Orthorhombic BaSrSi4 from first principles

BaSrSi4 was built from BaSrAl4 (Imm2) by replacing Al by Si.

How was it computed?
The DFT code relaxed the cell in r2SCAN, with the DFT code's soft PAW datasets, plane waves to 500 eV, Gaussian smearing of 0.1 eV. A copy was also relaxed with PBEsol.

Computing times, on virtual CPUs of a shared AMD EPYC server
Method | k-points | One run
r2SCAN | 8×8×8 | 72 s on 1 CPU
PBEsol | 8×8×8 | 50 s on 1 CPU
r2SCAN+D3(BJ)+SOC | 8×8×8 | 1.9 min on 1 CPU
HSE06 | 7×7×7 | 90 s on 4 CPUs
HISS | 7×7×7 | 79 s on 4 CPUs
One run is the wall time to compute the 6-atom cell from scratch, at fixed geometry with those k-points, plus any analysis of its bands, orbitals and charges, which differs between methods.

An atom moved by 0.8 Å as the cell relaxed, so its bonds may not be those that it was built with. The cell's proportions changed by 44% as it relaxed. The plasma energy is the unscreened one, from the bands' slopes on the Fermi surface, which was sampled on a fine grid of its own, and not on the k-mesh. It is not the plasmon's energy, which is shifted by transitions between bands. Among metals that have been measured, Drude fits to optical data mostly come within 10% of such values for simple and noble metals. They are up to about 40% lower for transition metals and their compounds, and lower still for strongly correlated ones. The mean over directions is a root mean square. The product ρλ of resistivity and mean free path follows from the Fermi surface alone, which was sampled on a fine grid of its own, and not on the k-mesh. It assumes one mean free path λ for all electrons, and gives neither ρ nor λ by itself. The smaller it is, the less resistivity a thin film's or wire's surfaces add. As a guide to real films it is rough: among metals that have been measured, fits to resistivity against thickness match it for some, and are larger for most, at times tenfold. The mean over directions is a harmonic one.

What does the calculation predict?
Property | Method and value
Formation energy (eV/atom) | r2SCAN gives −0.374, PBEsol gives −0.395
Volume per atom (Å³) | r2SCAN gives 24.32, PBEsol gives 23.43
Drude plasma energy (mean over directions), in eV | r2SCAN gives 4.85, PBEsol gives 4.84
Resistivity times mean free path, ρλ (mean over directions), in 10⁻¹⁶ Ω m² | r2SCAN gives 14.6, PBEsol gives 14.2

It has no band gap in r2SCAN. It has none in HSE06 or HISS either.

What is known of its stability?
At 0 K, PBEsol finds an imaginary vibration in a supercell of 162 atoms, which may only come from too few k-points.

Where are the atoms?
The crystal is orthorhombic (Immm). Its primitive cell in POSCAR format:
BaSrSi4
1.0
-1.9947 4.9118 3.7232
1.9947 -4.9118 3.7232
1.9947 4.9118 -3.7232
Si Sr Ba
4 1 1
Direct
0.638 0.3988 0.2392
0.1596 0.3988 0.7608
0.9642 0.7251 0.2392
0.4859 0.7251 0.7608
0.5619 0.0619 0.5
0.0619 0.0619 0